Relaxed structures: LiTi2O4

The amount of B in LiTi2O4 was varied, by putting it in place of one O atom in cells of 28 and 14 atoms. In each cell the atoms and the lattice relaxed.

LiTi2O4 (Fd-3m), relaxed in PBEsol (VASP):
{"group": "Fd-3m", "origin": 2, "cell": {"a": 8.358}, "sites": [["Li", "8b", 0.125, 0.125, 0.625], ["O", "32e", 0.0122, 0.0122, 0.2378], ["Ti", "16c", 0, 0, 0]]}

B substituting for O in LiTi2O4 (Fd-3m), 6.25% B, relaxed in PBEsol (VASP):
28
Lattice="-0.0019 -4.2056 -4.2056 0 -4.1982 4.1982 -8.433 -0.0019 -0.0019" pbc="T T T"
Li -8.399 -4.171 -4.171
Ti -5.243 -5.174 -3.163
B -5.224 -3.153 -3.153
Ti -3.214 -3.187 -3.187
O -1.077 -3.02 -3.02
Li -6.521 -1.91 -1.91
O -5.452 -5.38 -1.182
O -1.141 -1.16 -1.16
Ti -7.378 -5.298 -1.1
Ti -1.055 -3.154 -1.06
O -2.989 -3.031 -1.126
Ti -3.173 -1.072 -1.072
Ti -5.243 -7.361 -0.976
O -0.95 -5.153 -0.955
O -5.123 -0.958 -0.958
O -7.505 -3.29 -0.949
Li -4.261 -4.236 -0.038
O -7.505 -5.147 0.908
O -0.934 -3.284 0.914
O -3.238 -0.975 0.91
Ti -1.055 -5.258 1.044
Ti -7.27 -3.176 1.022
O -5.417 -3.111 1.088
O -7.312 -1.213 1.142
O -2.989 -5.324 1.167
Li -2.086 -2.14 2.058
O -7.312 -3.056 2.985
O -3.238 -3.288 3.223

B substituting for O in LiTi2O4 (Fd-3m), 12.5% B, relaxed in PBEsol (VASP):
14
Lattice="0.0016 4.2295 4.2295 4.2311 0 4.2311 4.2311 4.2311 0" pbc="T T T"
Li 1.885 2.346 2.346
Ti 5.358 3.104 3.104
Ti 3.221 5.242 3.161
O 3.328 3.26 3.26
O 5.202 5.134 3.26
Li 8.455 4.238 4.238
O 5.202 3.26 5.134
Ti 3.221 3.161 5.242
Ti 5.301 5.242 5.242
B 3.195 5.267 5.267
O 7.327 5.366 5.366
O 5.421 7.272 5.406
O 5.421 5.406 7.272
O 7.287 7.272 7.272
